Computed properties of Pb3AsPO8 (R3m)

Pb3AsPO8 was built from Pb3VPO8 (R3m) by replacing V by As.

Structure relaxed by rev-vdW-DF2 in the program VASP. Also run on that structure: r2SCAN (VASP).

Computing times, on virtual CPUs of a shared server
Method | k-points | One run
rev-vdW-DF2 (VASP) | 5×5×5 | 2.7 min on 6 CPUs
r2SCAN (VASP) | 5×5×5 | 4.7 min on 2 CPUs
One run is the wall time to compute the 13-atom cell from scratch, at fixed geometry with those k-points, plus any analysis of its bands, orbitals and charges, which differs between methods.

A machine-learned potential finds that this structure, once disturbed, distorts and gains at least 15 meV per atom. Spin-orbit coupling is left out of the properties listed below, though the crystal holds Pb. The formation energy's elemental references include orthorhombic P. In rev-vdW-DF2, the conduction edge lies off the points of symmetry and was only roughly located, which at times puts the electron mass 10% or more off.

The crystal is trigonal (R3m). Its primitive cell in extended XYZ format, in Å:
13
Lattice="2.7954 4.8417 0 -2.7954 4.8417 0 0 -3.2278 6.7946" pbc="T T T"
O 0 0 6.676
O 0 6.456 0.23
O 0 1.756 1.968
O -1.275 3.964 1.968
O 1.275 3.964 1.968
O 0 4.852 4.75
O 1.407 2.415 4.75
O -1.407 2.415 4.75
P 0 3.228 1.435
As 0 3.228 5.321
Pb 0 0 4.291
Pb 0 6.456 2.575
Pb 0 0 0.087

As has 4 O at 1.70 to 1.72 Å; P has 4 O at 1.55 to 1.57 Å.

Method | Band gap (eV) | Formation energy (eV/atom) | Volume per atom (Å³) | Harmonic-mean electron mass (m_e)
rev-vdW-DF2 | 3.07 | −1.723 | 14.15 | 0.611
r2SCAN | 3.54 | n/a | n/a | n/a

In rev-vdW-DF2 the gap is indirect; the valence edge is mainly O p; the conduction edge is mainly Pb p.